Relaxed structures from a DFT study of Ge on C's site in Si2CN4 (Aea2)

They can include metastable forms and reference structures, such as a clean host or a free molecule. Learned potentials proposed many of the starting structures, and made any amorphous part.

A periodic cell (C11GeN48Si24, charge +1, net moment 1 μB), relaxed in HSE06:
84
Lattice="10.9346 0 0 5.4673 -6.963 -7.2743 5.4673 6.963 -7.2743" pbc="T T T"
C 16.357 0.025 -14.285
Ge 10.362 -0.276 -13.677
N 19.898 -0.872 -12.421
C 19.281 0.174 -12.06
N 13.836 -1.196 -11.84
C 13.66 -0.011 -11.839
N 13.464 1.174 -11.786
N 18.838 1.226 -11.822
Si 13.12 -4.177 -9.682
Si 7.683 -4.09 -9.716
Si 15.855 -2.858 -9.684
Si 10.41 -2.804 -9.686
Si 11.425 2.845 -9.683
Si 16.939 2.769 -9.716
Si 14.204 4.128 -9.672
Si 8.69 4.181 -9.662
N 16.715 1.101 -9.599
N 10.723 -1.159 -9.464
C 16.46 -0.065 -9.516
C 10.893 0.029 -9.451
N 16.23 -1.237 -9.404
N 11.045 1.217 -9.413
N 11.619 -3.762 -8.925
N 17.087 -3.83 -8.932
N 8.895 -3.166 -8.93
N 14.351 -3.228 -8.928
N 7.496 3.17 -8.934
N 12.936 3.216 -8.949
N 15.672 3.6 -8.946
N 10.216 3.825 -8.936
Si 11.435 -4.128 -7.255
Si 8.691 -2.854 -7.25
Si 14.171 -2.793 -7.278
Si 7.707 2.726 -7.273
Si 13.123 2.831 -7.289
Si 15.969 3.944 -7.292
Si 10.371 4.171 -7.259
Si 5.944 -4.132 -7.249
N 13.767 -1.178 -7.052
C 8.24 -0.064 -7.055
C 13.627 0.013 -7.077
N 8.256 1.132 -7.122
N 13.475 1.199 -7.057
N 5.771 5.454 -7.087
N 11.086 -5.755 -6.982
N 10.708 5.804 -6.976
N 16.005 -5.574 -6.863
N 8.23 -1.261 -6.946
N 7.486 -3.881 -6.521
N 12.961 -3.761 -6.51
N 10.22 -3.157 -6.508
N 15.702 -3.095 -6.503
N 6.158 2.872 -6.517
N 11.629 3.236 -6.525
N 14.399 3.74 -6.546
N 8.868 3.759 -6.508
Si 11.498 2.892 -4.852
Si 14.291 4.186 -4.917
Si 7.649 -4.161 -4.819
Si 13.072 -4.012 -4.836
Si 4.92 -2.797 -4.808
Si 10.351 -2.737 -4.842
Si 6.012 2.744 -4.813
Si 8.716 4.131 -4.838
N 10.701 -1.094 -4.62
C 11.002 0.069 -4.616
N 11.317 1.23 -4.571
N 5.289 -1.192 -4.5
C 5.437 -0.005 -4.466
N 5.58 1.179 -4.362
N 6.121 -3.797 -4.093
N 11.585 -3.696 -4.088
N 3.402 -3.172 -4.07
N 8.846 -3.139 -4.093
N 7.515 3.155 -4.081
N 12.977 3.455 -4.085
N 4.809 3.809 -4.108
N 10.229 3.758 -4.085
N 2.613 1.236 -2.363
C 2.721 0.042 -2.292
N 2.838 -1.149 -2.197
N 7.967 1.14 -2.173
C 8.246 -0.024 -2.14
N 8.542 -1.187 -2.031

A periodic cell (C11GeN48Si24), relaxed in HSE06:
84
Lattice="10.9346 0 0 5.4673 -6.963 -7.2743 5.4673 6.963 -7.2743" pbc="T T T"
Ge 10.928 -0.006 -14.512
C 16.4 0.001 -14.34
N 13.876 -1.16 -11.858
N 19.333 -1.202 -11.912
C 13.68 0.021 -11.899
C 19.126 -0.019 -11.903
N 13.484 1.206 -11.899
N 18.919 1.16 -11.854
Si 7.642 -4.14 -9.684
Si 13.146 -4.142 -9.695
Si 10.412 -2.825 -9.711
Si 15.848 -2.795 -9.715
Si 11.459 2.831 -9.711
Si 16.956 2.791 -9.715
Si 8.72 4.141 -9.697
Si 14.231 4.145 -9.682
N 10.707 -1.175 -9.475
N 16.099 -1.157 -9.465
C 10.936 0.003 -9.496
C 16.401 -0.002 -9.493
N 11.165 1.181 -9.47
N 16.703 1.153 -9.47
N 8.913 -3.234 -8.952
N 12.956 3.246 -8.952
N 11.641 -3.764 -8.943
N 17.102 -3.664 -8.939
N 14.364 -3.198 -8.934
N 7.506 3.194 -8.935
N 15.702 3.657 -8.938
N 10.227 3.766 -8.946
Si 11.478 -4.144 -7.273
Si 5.929 -3.952 -7.257
Si 8.738 -2.841 -7.285
Si 14.16 -2.754 -7.277
Si 7.71 2.75 -7.277
Si 13.128 2.841 -7.287
Si 15.942 3.943 -7.256
Si 10.39 4.145 -7.275
N 8.349 -1.217 -7.051
N 13.563 -1.181 -7.128
C 8.321 -0.02 -7.116
C 13.547 0.017 -7.122
N 8.312 1.178 -7.136
N 13.512 1.214 -7.072
N 11.106 -5.776 -7.039
N 10.759 5.778 -7.048
N 16.078 -5.39 -6.893
N 5.79 5.382 -6.885
N 7.488 -3.756 -6.528
N 12.998 -3.795 -6.524
N 10.244 -3.197 -6.52
N 15.715 -2.869 -6.524
N 6.155 2.858 -6.523
N 11.624 3.2 -6.52
N 14.383 3.747 -6.529
N 8.871 3.793 -6.525
Si 13.135 -4.163 -4.854
Si 7.647 -4.12 -4.854
Si 14.225 4.121 -4.859
Si 8.73 4.163 -4.856
Si 4.909 -2.753 -4.816
Si 10.401 -2.816 -4.85
Si 6.025 2.752 -4.814
Si 11.47 2.823 -4.848
N 10.776 -1.184 -4.612
C 10.937 0.004 -4.635
N 11.098 1.191 -4.6
C 5.466 0.001 -4.385
N 5.245 -1.174 -4.345
N 5.686 1.175 -4.333
N 6.133 -3.759 -4.113
N 11.621 -3.785 -4.108
N 3.408 -3.199 -4.094
N 8.877 -3.152 -4.097
N 7.526 3.197 -4.092
N 12.993 3.163 -4.097
N 4.802 3.761 -4.112
N 10.245 3.79 -4.11
N 2.92 -1.17 -2.216
C 2.663 -0.003 -2.182
C 8.277 0.004 -2.175
N 7.999 1.165 -2.219
N 8.603 -1.153 -2.058
N 2.359 1.16 -2.075

A periodic cell (C11GeN48Si24, charge -1, net moment 1 μB), relaxed in HSE06:
84
Lattice="10.9346 0 0 5.4673 -6.963 -7.2743 5.4673 6.963 -7.2743" pbc="T T T"
C 16.401 0 -14.329
N 19.3 -1.218 -11.902
C 13.667 0.035 -11.895
C 19.137 -0.031 -11.896
N 13.507 1.222 -11.903
N 13.859 -1.148 -11.822
N 18.941 1.151 -11.824
Si 13.144 -4.159 -9.7
Si 7.667 -4.108 -9.685
Si 10.417 -2.826 -9.715
Si 15.859 -2.809 -9.694
Si 11.451 2.827 -9.715
Si 16.944 2.81 -9.695
Si 14.204 4.11 -9.682
Si 8.725 4.16 -9.697
N 10.766 -1.185 -9.501
C 10.936 0.001 -9.525
C 16.403 0 -9.464
N 11.104 1.187 -9.494
N 16.101 -1.158 -9.44
N 16.704 1.158 -9.437
N 11.639 -3.772 -8.94
N 17.114 -3.694 -8.937
N 8.912 -3.168 -8.944
N 14.368 -3.227 -8.934
N 7.499 3.228 -8.935
N 12.955 3.173 -8.945
N 15.69 3.693 -8.934
N 10.23 3.774 -8.94
Si 11.478 -4.146 -7.268
Si 8.761 -2.788 -7.271
Si 14.177 -2.809 -7.272
Si 7.695 2.808 -7.274
Si 13.107 2.789 -7.274
Si 10.389 4.146 -7.266
Si 5.956 -4.038 -7.237
Si 15.912 4.033 -7.233
N 13.556 -1.241 -7.119
C 8.36 0.043 -7.102
C 13.509 -0.044 -7.103
N 8.315 1.239 -7.131
N 11.067 -5.772 -7.03
N 8.434 -1.15 -7.028
N 13.43 1.148 -7.042
N 10.799 5.772 -7.034
N 5.446 -5.519 -6.761
N 5.484 5.513 -6.754
N 13.004 -3.838 -6.519
N 7.512 -3.674 -6.521
N 10.27 -3.172 -6.514
N 15.723 -2.919 -6.534
N 6.149 2.915 -6.533
N 11.599 3.173 -6.513
N 14.356 3.67 -6.517
N 8.864 3.837 -6.515
Si 7.651 -4.112 -4.875
Si 14.22 4.115 -4.873
Si 13.145 -4.184 -4.842
Si 4.914 -2.773 -4.836
Si 10.407 -2.824 -4.833
Si 6.02 2.769 -4.834
Si 11.461 2.823 -4.832
Si 8.725 4.187 -4.839
N 10.783 -1.19 -4.576
C 10.935 0 -4.596
N 11.087 1.19 -4.567
N 5.229 -1.172 -4.402
C 5.468 -0.001 -4.438
N 5.707 1.17 -4.39
N 11.629 -3.796 -4.098
N 6.152 -3.736 -4.102
N 3.413 -3.202 -4.091
N 8.89 -3.179 -4.091
N 7.521 3.203 -4.093
N 12.979 3.184 -4.094
N 4.784 3.735 -4.102
N 10.242 3.798 -4.098
N 2.934 -1.155 -2.201
C 2.751 0.03 -2.207
C 8.187 -0.028 -2.204
N 2.565 1.214 -2.158
N 7.998 1.156 -2.204
N 8.38 -1.211 -2.149
Ge 10.944 -0.005 -0.406

A periodic cell (C11GeN48Si24, charge -2), relaxed in HSE06:
84
Lattice="10.9346 0 0 5.4673 -6.963 -7.2743 5.4673 6.963 -7.2743" pbc="T T T"
C 16.379 0.035 -14.346
Ge 10.714 0.111 -13.053
N 13.813 -1.162 -11.885
C 13.729 0.036 -11.885
N 13.661 1.233 -11.827
N 18.697 1.173 -11.782
C 18.985 0 -11.728
N 19.194 -1.172 -11.603
Si 7.733 -4.052 -9.804
Si 13.185 -4.15 -9.711
Si 10.452 -2.812 -9.731
Si 15.937 -2.789 -9.696
Si 11.454 2.811 -9.736
Si 16.93 2.903 -9.693
Si 14.179 4.143 -9.676
Si 8.752 4.196 -9.744
N 10.868 -1.18 -9.466
C 10.91 0.018 -9.52
C 16.382 0.069 -9.464
N 10.945 1.219 -9.489
N 16.206 -1.118 -9.434
N 16.539 1.263 -9.444
N 11.679 -3.761 -8.952
N 17.174 -3.736 -8.984
N 8.951 -3.151 -8.958
N 14.414 -3.201 -8.965
N 12.983 3.093 -8.981
N 7.531 3.239 -8.973
N 10.268 3.834 -8.984
N 15.718 3.869 -8.929
N 5.734 -5.967 -7.254
Si 6.051 -4.36 -7.333
Si 11.474 -4.116 -7.282
Si 14.27 -2.913 -7.273
Si 8.746 -2.807 -7.294
N 13.017 0.911 -7.254
Si 13.054 2.614 -7.312
Si 7.703 2.851 -7.303
Si 10.424 4.171 -7.301
Si 15.75 4.032 -7.194
N 11.004 -5.732 -7.061
C 13.492 -0.181 -7.121
C 8.255 0.028 -7.1
N 8.153 1.224 -7.11
N 13.94 -1.282 -6.95
N 8.359 -1.166 -7.045
N 10.809 5.803 -7.035
N 15.773 -3.284 -6.559
N 6.201 3.15 -6.551
N 11.605 3.184 -6.556
N 7.562 -3.792 -6.545
N 13 -3.838 -6.527
N 10.282 -3.112 -6.528
N 14.367 3.25 -6.509
N 8.907 3.834 -6.544
N 15.441 5.408 -6.294
Si 14.416 4.346 -5.086
Si 7.72 -4.126 -4.875
Si 4.973 -2.867 -4.913
Si 10.404 -2.718 -4.851
Si 6.047 2.801 -4.866
Si 8.767 4.175 -4.859
Si 13.116 -4.15 -4.834
Si 11.556 2.926 -4.849
N 5.311 -1.218 -4.672
C 5.531 -0.038 -4.676
N 10.715 -1.073 -4.633
C 10.94 0.109 -4.615
N 5.761 1.139 -4.632
N 11.154 1.284 -4.558
N 13.06 3.315 -4.173
N 6.2 -3.782 -4.122
N 11.632 -3.654 -4.086
N 3.461 -3.221 -4.127
N 8.902 -3.123 -4.095
N 7.575 3.168 -4.116
N 4.837 3.733 -4.092
N 10.292 3.87 -4.116
N 2.916 -1.134 -2.268
C 2.788 0.066 -2.316
N 2.685 1.256 -2.341
C 8.152 -0.021 -2.18
N 8.041 1.172 -2.182
N 8.22 -1.219 -2.147

A periodic cell (C11GeN48Si24, charge -3, net moment 1 μB), relaxed in HSE06:
84
Lattice="10.9346 0 0 5.4673 -6.963 -7.2743 5.4673 6.963 -7.2743" pbc="T T T"
C 16.356 0.047 -14.292
Ge 20.559 0.039 -14.219
C 19.221 0.078 -12.226
N 19.128 -1.129 -11.879
N 13.778 -1.195 -11.838
C 13.653 0 -11.845
N 13.548 1.195 -11.782
N 18.889 1.218 -11.797
Si 7.707 -4.055 -9.768
Si 10.431 -2.813 -9.713
Si 15.91 -2.824 -9.666
Si 11.438 2.835 -9.714
Si 16.956 2.838 -9.698
Si 8.733 4.196 -9.698
Si 13.188 -4.279 -9.62
Si 14.175 4.203 -9.609
C 10.869 0.027 -9.506
C 16.437 0.007 -9.462
N 10.927 1.225 -9.539
N 16.626 1.192 -9.454
N 10.806 -1.169 -9.418
N 16.229 -1.171 -9.407
N 12.956 3.109 -8.956
N 11.649 -3.764 -8.934
N 17.146 -3.768 -8.939
N 8.931 -3.163 -8.927
N 14.388 -3.188 -8.942
N 7.532 3.213 -8.937
N 15.725 3.744 -8.928
N 10.246 3.83 -8.935
Si 5.974 -4.322 -7.269
Si 11.47 -4.107 -7.264
Si 14.25 -2.856 -7.267
Si 8.715 -2.845 -7.256
N 12.912 0.927 -7.263
Si 13.023 2.632 -7.296
Si 7.705 2.808 -7.269
Si 10.39 4.18 -7.253
Si 15.764 3.899 -7.21
C 13.436 -0.142 -7.127
C 8.251 -0.012 -7.071
N 8.203 1.187 -7.104
N 5.566 -5.884 -7.022
N 11.032 -5.726 -6.981
N 8.305 -1.208 -6.996
N 13.935 -1.218 -6.956
N 10.72 5.823 -7.001
N 7.524 -3.835 -6.514
N 12.984 -3.764 -6.517
N 15.754 -3.188 -6.527
N 10.251 -3.135 -6.498
N 6.199 3.049 -6.507
N 11.597 3.221 -6.515
N 14.367 3.179 -6.473
N 8.882 3.806 -6.493
N 15.531 5.321 -6.38
Si 14.41 4.368 -5.124
Si 4.948 -2.822 -4.869
Si 7.688 -4.136 -4.829
Si 13.148 -4.143 -4.835
Si 10.386 -2.751 -4.815
Si 6.042 2.799 -4.801
Si 11.556 2.921 -4.814
Si 8.735 4.134 -4.798
N 5.322 -1.196 -4.591
N 10.739 -1.104 -4.603
C 5.492 -0.01 -4.569
C 10.949 0.082 -4.601
N 11.166 1.26 -4.566
N 5.65 1.174 -4.504
N 6.165 -3.764 -4.1
N 11.636 -3.696 -4.083
N 3.434 -3.148 -4.092
N 8.886 -3.14 -4.053
N 13.051 3.32 -4.129
N 4.83 3.793 -4.095
N 10.273 3.83 -4.082
N 7.571 3.11 -4.048
N 2.644 1.246 -2.275
N 2.876 -1.142 -2.17
C 2.754 0.058 -2.239
N 8.344 -1.196 -1.977
N 8.022 1.112 -1.987
C 8.46 -0.001 -1.517

A periodic cell (C11GeN48Si24, charge -4), relaxed in HSE06:
84
Lattice="10.9346 0 0 5.4673 -6.963 -7.2743 5.4673 6.963 -7.2743" pbc="T T T"
C 16.351 0.054 -14.295
Ge 20.496 0.039 -14.148
C 19.339 0.081 -12.414
N 19.146 -1.102 -11.878
N 13.77 -1.206 -11.838
C 13.646 -0.01 -11.843
N 13.541 1.186 -11.779
N 18.917 1.187 -11.846
Si 7.695 -4.059 -9.765
Si 10.428 -2.811 -9.712
Si 15.907 -2.824 -9.664
Si 11.439 2.839 -9.711
Si 16.961 2.825 -9.709
Si 8.728 4.189 -9.707
Si 13.192 -4.307 -9.605
Si 14.18 4.228 -9.607
C 10.866 0.029 -9.506
C 16.449 0.001 -9.463
N 10.927 1.227 -9.544
N 10.81 -1.167 -9.407
N 16.23 -1.174 -9.41
N 16.634 1.185 -9.44
N 12.955 3.121 -8.96
N 11.644 -3.771 -8.938
N 17.138 -3.765 -8.934
N 8.928 -3.173 -8.927
N 14.378 -3.17 -8.949
N 7.533 3.209 -8.936
N 15.728 3.724 -8.935
N 10.242 3.832 -8.936
Si 5.954 -4.32 -7.256
Si 11.475 -4.098 -7.265
Si 8.713 -2.855 -7.258
Si 14.245 -2.838 -7.272
N 12.896 0.943 -7.267
Si 13.023 2.65 -7.296
Si 7.704 2.801 -7.27
Si 10.388 4.186 -7.254
Si 15.769 3.89 -7.218
C 13.43 -0.122 -7.133
C 8.254 -0.019 -7.075
N 8.212 1.181 -7.106
N 5.519 -5.848 -6.995
N 11.027 -5.72 -6.989
N 8.303 -1.215 -6.998
N 13.939 -1.193 -6.963
N 10.701 5.831 -7.005
N 7.525 -3.841 -6.508
N 12.978 -3.733 -6.521
N 10.246 -3.138 -6.495
N 15.752 -3.144 -6.527
N 6.201 3.028 -6.508
N 11.593 3.23 -6.514
N 14.366 3.188 -6.477
N 8.881 3.801 -6.495
N 15.572 5.316 -6.41
Si 14.438 4.426 -5.139
Si 4.94 -2.815 -4.863
Si 13.164 -4.199 -4.846
Si 7.683 -4.14 -4.824
Si 10.395 -2.766 -4.81
Si 6.04 2.801 -4.799
Si 11.554 2.921 -4.813
Si 8.729 4.119 -4.796
N 5.318 -1.191 -4.563
N 10.745 -1.114 -4.611
C 10.942 0.075 -4.611
N 11.145 1.256 -4.585
C 5.487 -0.006 -4.549
N 5.641 1.179 -4.494
N 6.162 -3.759 -4.097
N 11.641 -3.716 -4.09
N 3.428 -3.148 -4.096
N 8.884 -3.142 -4.057
N 13.041 3.291 -4.122
N 4.843 3.803 -4.092
N 10.265 3.826 -4.08
N 7.575 3.088 -4.047
N 2.635 1.238 -2.259
N 2.869 -1.151 -2.161
C 2.745 0.05 -2.227
N 8.344 -1.181 -1.985
N 8.034 1.112 -1.925
C 8.503 -0.008 -1.426

A periodic cell (C11GeN48Si24, charge +1, net moment 1 μB), relaxed in HSE06:
84
Lattice="10.9346 0 0 5.4673 -6.963 -7.2743 5.4673 6.963 -7.2743" pbc="T T T"
C 16.393 0.004 -14.338
N 19.264 -1.193 -11.89
N 13.816 -1.146 -11.876
C 13.717 0.048 -11.857
C 19.142 0.001 -11.917
N 19.026 1.195 -11.917
N 13.634 1.248 -11.78
Si 7.652 -4.148 -9.704
Si 13.085 -4.057 -9.693
Si 10.372 -2.773 -9.69
Si 15.824 -2.783 -9.712
Si 16.991 2.762 -9.694
Si 11.489 2.851 -9.672
Si 8.735 4.151 -9.674
Si 14.3 4.177 -9.641
C 16.419 -0.018 -9.46
N 16.808 1.111 -9.454
N 10.641 -1.121 -9.431
N 16.031 -1.15 -9.414
C 10.966 0.037 -9.433
N 11.296 1.192 -9.386
N 17.101 -3.661 -8.951
N 11.605 -3.717 -8.921
N 8.883 -3.226 -8.934
N 14.346 -3.219 -8.925
N 7.526 3.193 -8.912
N 12.968 3.39 -8.917
N 15.73 3.627 -8.903
N 10.239 3.767 -8.93
N 15.982 -5.538 -7.623
Si 5.916 -4.081 -7.301
Si 11.44 -4.129 -7.252
Si 8.68 -2.879 -7.258
Si 14.165 -2.79 -7.255
Si 7.723 2.723 -7.258
Si 13.137 2.858 -7.271
Si 10.392 4.147 -7.26
N 13.528 1.22 -7.16
Si 15.959 3.919 -7.205
N 11.124 -5.776 -7.073
N 13.757 -1.166 -7.068
C 8.259 -0.069 -7.075
C 13.645 0.027 -7.132
N 8.276 1.13 -7.111
N 8.251 -1.268 -6.989
N 10.744 5.783 -7.02
N 5.676 5.465 -6.905
N 7.453 -3.872 -6.516
N 12.953 -3.757 -6.507
N 10.192 -3.214 -6.488
N 15.69 -3.11 -6.486
N 6.176 2.868 -6.487
N 11.628 3.199 -6.512
N 14.393 3.737 -6.498
N 8.877 3.773 -6.513
Si 8.712 4.182 -4.858
Si 7.671 -4.127 -4.812
Si 13.138 -4.14 -4.841
Si 4.934 -2.805 -4.806
Si 10.414 -2.796 -4.835
Si 5.992 2.753 -4.784
Si 11.451 2.838 -4.844
Si 14.204 4.142 -4.842
N 10.87 -1.182 -4.62
C 10.959 0.016 -4.638
N 11.043 1.212 -4.583
N 5.358 -1.2 -4.5
C 5.475 -0.011 -4.446
N 5.607 1.177 -4.314
N 6.147 -3.802 -4.081
N 11.615 -3.799 -4.086
N 3.411 -3.164 -4.079
N 8.864 -3.046 -4.065
N 7.505 3.207 -4.084
N 12.977 3.168 -4.1
N 4.785 3.797 -4.091
N 10.229 3.817 -4.104
N 7.89 1.161 -2.259
N 2.976 -1.159 -2.16
C 2.69 0.002 -2.174
C 8.376 0.108 -2.137
N 2.356 1.159 -2.127
N 9.033 -0.947 -1.87
Ge 10.471 -0.288 -0.604

A periodic cell (C11GeN48Si24, charge +2), relaxed in HSE06:
84
Lattice="10.9346 0 0 5.4673 -6.963 -7.2743 5.4673 6.963 -7.2743" pbc="T T T"
C 16.36 0.029 -14.269
Ge 10.427 -0.267 -13.602
N 19.931 -0.874 -12.417
C 19.3 0.173 -12.066
N 13.828 -1.198 -11.851
C 13.651 -0.013 -11.832
N 13.443 1.169 -11.763
N 18.849 1.221 -11.831
Si 13.117 -4.184 -9.673
Si 7.681 -4.084 -9.722
Si 15.856 -2.863 -9.68
Si 10.402 -2.791 -9.657
Si 11.422 2.847 -9.672
Si 16.946 2.759 -9.728
Si 14.191 4.134 -9.682
Si 8.697 4.197 -9.671
N 16.735 1.094 -9.574
N 10.74 -1.153 -9.453
C 16.465 -0.071 -9.5
N 16.22 -1.24 -9.386
C 10.894 0.037 -9.436
N 11.03 1.226 -9.394
N 15.67 3.597 -8.961
N 11.61 -3.775 -8.926
N 17.084 -3.845 -8.935
N 8.878 -3.151 -8.925
N 14.351 -3.241 -8.927
N 7.495 3.189 -8.938
N 12.937 3.217 -8.947
N 10.216 3.839 -8.936
Si 5.955 -4.2 -7.262
Si 11.42 -4.126 -7.251
Si 14.162 -2.807 -7.284
Si 7.733 2.755 -7.288
Si 13.108 2.818 -7.291
Si 15.904 3.941 -7.327
Si 10.384 4.181 -7.259
Si 8.675 -2.858 -7.243
C 13.669 0.008 -7.072
N 8.126 1.133 -7.088
N 13.499 1.193 -7.061
N 11.074 -5.749 -6.965
N 13.838 -1.18 -7.033
C 8.163 -0.066 -7.032
N 5.847 5.382 -7.006
N 10.726 5.806 -6.958
N 15.986 -5.606 -6.859
N 8.196 -1.26 -6.928
N 7.483 -3.903 -6.518
N 12.951 -3.755 -6.508
N 15.697 -3.158 -6.503
N 10.208 -3.145 -6.507
N 6.173 2.995 -6.499
N 11.625 3.224 -6.522
N 14.382 3.746 -6.543
N 8.881 3.759 -6.503
Si 14.287 4.188 -4.905
Si 7.644 -4.168 -4.815
Si 13.067 -4.013 -4.836
Si 4.92 -2.823 -4.815
Si 10.348 -2.731 -4.841
Si 6.009 2.794 -4.785
Si 11.493 2.886 -4.847
Si 8.725 4.132 -4.83
N 5.292 -1.189 -4.656
N 10.698 -1.093 -4.611
C 5.442 -0.004 -4.623
C 11.006 0.069 -4.605
N 11.328 1.228 -4.556
N 5.589 1.184 -4.538
N 6.123 -3.785 -4.079
N 11.578 -3.705 -4.093
N 3.402 -3.168 -4.078
N 8.838 -3.134 -4.098
N 7.511 3.164 -4.071
N 12.971 3.466 -4.088
N 4.802 3.818 -4.083
N 10.23 3.762 -4.082
N 2.642 1.25 -2.388
C 2.746 0.057 -2.306
N 2.867 -1.133 -2.201
N 7.935 1.122 -2.2
C 8.247 -0.031 -2.131
N 8.573 -1.185 -1.99

A periodic cell (C11GeN48Si24, charge +1, net moment 1 μB), relaxed in DD-RSH-CAM:
84
Lattice="10.9346 0 0 5.4673 -6.963 -7.2743 5.4673 6.963 -7.2743" pbc="T T T"
C 16.376 0.02 -14.312
Ge 10.336 -0.293 -13.673
N 19.896 -0.859 -12.428
C 19.292 0.193 -12.077
N 13.863 -1.181 -11.864
C 13.657 -0.008 -11.874
N 18.854 1.24 -11.855
N 13.433 1.165 -11.841
Si 13.128 -4.175 -9.671
Si 7.675 -4.1 -9.688
Si 10.41 -2.809 -9.67
Si 15.854 -2.848 -9.672
Si 11.423 2.84 -9.676
Si 16.933 2.767 -9.704
Si 14.199 4.12 -9.665
Si 8.69 4.181 -9.652
N 16.733 1.095 -9.612
N 10.702 -1.156 -9.495
C 16.458 -0.059 -9.535
C 10.898 0.022 -9.482
N 11.074 1.199 -9.455
N 16.206 -1.22 -9.436
N 11.631 -3.752 -8.912
N 17.09 -3.797 -8.907
N 8.903 -3.191 -8.913
N 14.361 -3.24 -8.911
N 7.483 3.191 -8.921
N 12.923 3.228 -8.932
N 15.651 3.568 -8.93
N 10.202 3.793 -8.918
Si 14.171 -2.787 -7.27
Si 7.705 2.745 -7.264
Si 13.108 2.818 -7.281
Si 15.954 3.937 -7.285
Si 5.949 -4.087 -7.222
Si 11.441 -4.132 -7.247
Si 8.703 -2.841 -7.242
Si 10.373 4.17 -7.25
N 5.692 5.456 -7.163
N 13.781 -1.17 -7.072
C 8.259 -0.041 -7.082
C 13.609 0.008 -7.093
N 8.227 1.147 -7.138
N 13.427 1.181 -7.076
N 11.131 -5.771 -7.009
N 8.298 -1.23 -6.989
N 10.704 5.81 -7.011
N 5.198 -5.592 -6.793
N 7.482 -3.827 -6.5
N 12.954 -3.738 -6.492
N 10.214 -3.187 -6.489
N 15.681 -3.1 -6.481
N 6.168 2.907 -6.496
N 11.632 3.248 -6.504
N 14.395 3.695 -6.524
N 8.879 3.754 -6.49
Si 14.29 4.13 -4.901
Si 7.646 -4.158 -4.816
Si 13.076 -3.993 -4.823
Si 4.923 -2.784 -4.799
Si 10.35 -2.75 -4.83
Si 6.021 2.748 -4.8
Si 11.485 2.876 -4.84
Si 8.722 4.139 -4.825
N 10.686 -1.1 -4.643
C 10.98 0.058 -4.635
N 11.283 1.214 -4.593
N 5.269 -1.173 -4.522
C 5.45 0 -4.484
N 5.627 1.172 -4.383
N 6.13 -3.772 -4.075
N 11.593 -3.69 -4.07
N 3.411 -3.17 -4.055
N 8.857 -3.17 -4.075
N 7.51 3.181 -4.062
N 12.971 3.422 -4.067
N 10.227 3.748 -4.066
N 4.804 3.788 -4.086
C 2.712 0.036 -2.268
N 2.559 1.22 -2.319
N 2.874 -1.142 -2.195
C 8.244 -0.024 -2.17
N 7.977 1.139 -2.187
N 8.524 -1.184 -2.084

A periodic cell (C11GeN48Si24), relaxed in DD-RSH-CAM:
84
Lattice="10.9346 0 0 5.4673 -6.963 -7.2743 5.4673 6.963 -7.2743" pbc="T T T"
Ge 10.931 -0.005 -14.49
C 16.4 0.001 -14.356
N 19.361 -1.191 -11.944
N 13.884 -1.15 -11.886
C 13.67 0.022 -11.924
C 19.134 -0.019 -11.927
N 13.45 1.195 -11.936
N 18.914 1.151 -11.885
Si 7.651 -4.131 -9.672
Si 13.15 -4.142 -9.684
Si 10.415 -2.825 -9.703
Si 15.846 -2.792 -9.704
Si 11.455 2.828 -9.702
Si 16.956 2.791 -9.704
Si 8.718 4.143 -9.682
Si 14.221 4.135 -9.671
N 10.703 -1.169 -9.503
N 16.081 -1.144 -9.492
C 10.935 0.001 -9.519
C 16.402 -0.001 -9.512
N 16.722 1.142 -9.494
N 11.167 1.172 -9.499
N 11.651 -3.748 -8.927
N 17.117 -3.639 -8.929
N 8.927 -3.244 -8.933
N 14.374 -3.217 -8.916
N 7.495 3.214 -8.918
N 12.943 3.25 -8.932
N 15.686 3.635 -8.928
N 10.219 3.75 -8.928
Si 11.485 -4.149 -7.264
Si 8.76 -2.831 -7.273
Si 14.165 -2.76 -7.266
Si 7.706 2.759 -7.268
Si 13.108 2.832 -7.273
Si 10.382 4.149 -7.264
Si 5.95 -3.927 -7.25
Si 15.921 3.92 -7.249
N 11.137 -5.789 -7.061
N 8.42 -1.198 -7.076
N 13.607 -1.176 -7.138
C 8.333 -0.013 -7.13
C 13.535 0.011 -7.133
N 8.266 1.175 -7.145
N 13.442 1.197 -7.09
N 10.729 5.79 -7.066
N 5.231 -5.393 -6.884
N 5.705 5.385 -6.878
N 12.992 -3.778 -6.506
N 7.495 -3.705 -6.507
N 10.25 -3.221 -6.5
N 15.707 -2.892 -6.508
N 6.164 2.886 -6.506
N 11.618 3.223 -6.5
N 14.376 3.7 -6.507
N 8.876 3.777 -6.503
Si 13.14 -4.164 -4.843
Si 7.65 -4.116 -4.848
Si 4.909 -2.759 -4.807
Si 10.404 -2.821 -4.837
Si 6.024 2.757 -4.804
Si 11.467 2.823 -4.836
Si 14.22 4.119 -4.849
Si 8.729 4.166 -4.841
N 10.748 -1.176 -4.629
C 10.936 0.002 -4.649
N 11.124 1.179 -4.621
N 5.226 -1.163 -4.379
C 5.467 0 -4.413
N 5.707 1.162 -4.369
N 11.637 -3.762 -4.088
N 6.148 -3.737 -4.092
N 3.419 -3.22 -4.07
N 8.892 -3.183 -4.075
N 7.515 3.219 -4.072
N 12.978 3.19 -4.075
N 4.786 3.738 -4.093
N 10.233 3.765 -4.089
N 2.928 -1.16 -2.221
C 2.667 0 -2.198
C 8.271 0.001 -2.194
N 7.998 1.158 -2.224
N 8.584 -1.154 -2.099
N 2.367 1.158 -2.111
